RhPtZnIn (Pmmm)

The starting structure is a calculated one from the Alexandria database (agm005188323).

How was it computed?
We optimised the atoms and lattice with plane-wave r2SCAN in our DFT code, keeping the symmetry. For comparison we relaxed it with the hybrid HSE06 (our DFT code).

Computing times, on virtual CPUs of a shared AMD EPYC server
Method | k-points | One run
r2SCAN (our DFT code) | 11×9×9 | 48 s on 1 CPU
MS0 (VASP) | 11×9×9 | not given
r2SCAN+D3(BJ)-ATM (our DFT code) | 11×9×9 | 39 s on 1 CPU
HSE06 (our DFT code) | 9×7×7 | 52 s on 2 CPUs
PBEsol+DMFT (w2dynamics) | 12×10×10 | not given
One run is the wall time to compute the 4-atom cell from scratch, at fixed geometry with those k-points, plus any analysis of its bands, orbitals and charges, which differs between methods. DMFT's k-points and times are for primitive cells, which can have fewer atoms, and one run covers its bands and all the iterations of its loop.

The plasma energy is the unscreened one, from the bands' slopes on the Fermi surface, which was sampled on a fine grid of its own, and not on the k-mesh. It is not the plasmon's energy, which is shifted by transitions between bands. Among metals that have been measured, Drude fits to optical data mostly come within 10% of such values for simple and noble metals. They are up to about 40% lower for transition metals and their compounds, and lower still for strongly correlated ones. The mean over directions is a root mean square. Spin-orbit coupling can matter with Pt: in tests on metals with 5d elements, it lowered the plasma energy by 5% typically and 17% at most. The resistivity is only the part that phonons cause in a perfect, ordered crystal, by the Boltzmann equation with harmonic phonons and no thermal expansion. In tests, half of 74 compounds measured 1.1 to 2 times r2SCAN's value, or 1.2 to 2.1 times PBEsol's, in part from their defects. A quarter measured more, carbides often several times as much, and a few about a third less than was computed. Spin-orbit coupling is left out, and can matter with Pt: in tests with Ta, W, Re, Ir and Pt, leaving it out put the resistivity 4 to 36% low. The mean over directions is the inverse of the mean conductivity, and is near a polycrystal's value. HSE06 tends to make a metal's bands too wide and its moments too large, so a GGA is often nearer to measurement.

Where are the atoms?
The crystal is orthorhombic (Pmmm). Its primitive cell in POSCAR format:
RhPtZnIn
1.0
3.5056 0 0
0 4.1608 0
0 0 4.2282
Zn Rh In Pt
1 1 1 1
Direct
0.5 0 0.5
0 0 0
0.5 0.5 0
0 0.5 0.5

What does the calculation predict?
Property | r2SCAN | HSE06
Formation energy (eV/atom) | −0.535 | −0.661
Volume per atom (Å³) | 15.42 | 15.43
Resistivity from phonons at 300 K (mean over directions), in μΩ cm | 7.33 | n/a
Drude plasma energy (mean over directions), in eV | 5.09 | n/a

It has no band gap in r2SCAN. It has none in HSE06 either. BLYP in the program VASP disagrees on the volume per atom, giving 16.93 Å³. Dynamical mean-field theory (PBEsol+DMFT in w2dynamics; U = 4.5 eV and J = 0.67 eV on Rh d) describes the paramagnet at 600 K. Such results depend on U and J. The paramagnet is a Fermi liquid. It has a mass enhancement of 1.1 and no large unscreened d moment.

What is known of its stability?
At 0 K, r2SCAN finds no imaginary vibration in a supercell of 144 atoms.